Computed properties of RuPdSi2 (P4/mmm)

RuPdSi2 was modelled from RuNiSi2 (P4/mmm; itself made from CoAl by substitution) by replacing Ni by Pd.

PBEsol: plane-wave DFT (VASP), gave the structure
MACE-MPA-0: machine-learned potential, relaxed for itself

Computing times, on virtual CPUs of a shared server
Method | k-points | One run
PBEsol (VASP) | 12×12×6 | 33 s on 1 CPU
MACE-MPA-0 | n/a | under 1 s on 1 CPU
One run is the wall time to compute the 4-atom cell from scratch, at fixed geometry with those k-points, plus any analysis of its bands, orbitals and charges, which differs between methods.

The density of states is a broadened average over interpolated bands, and can be 20% or more from the value at the Fermi level itself. PBEsol: The thermal expansion follows from the elastic constants, which in this metal change too much with the k-mesh or smearing. The Fermi velocity is from interpolated bands, which at times puts it 10 to 20% too low.

Property | PBEsol | MACE-MPA-0
Formation energy (eV/atom) | −0.482 | −0.408
Volume per atom (Å³) | 13.07 | 13.29
Bulk modulus (GPa) | 219 | 215
Density of states at E_F (states/eV per atom) | 0.40 | n/a
Shear modulus (GPa) | 58 | 36
Debye temperature from elasticity (K) | 376 | 298
Highest phonon at Γ (cm⁻¹) | 406 | 349
Mean Fermi velocity (10⁵ m/s) | 5.8 | n/a

It has no band gap in PBEsol, and the states at the Fermi level are mainly Ru d and Pd d.

At 0 K, PBEsol finds no imaginary vibration at the zone centre, though MACE-MPA-0 finds a vibration that is very soft or unstable.

{"space_group": "P4/mmm (No. 123)", "abc_angstrom": [2.927, 2.927, 6.103], "angles": [90, 90, 90], "sites": [["Si", "2g", 0, 0, 0.2613], ["Pd", "1c", 0.5, 0.5, 0], ["Ru", "1d", 0.5, 0.5, 0.5]]}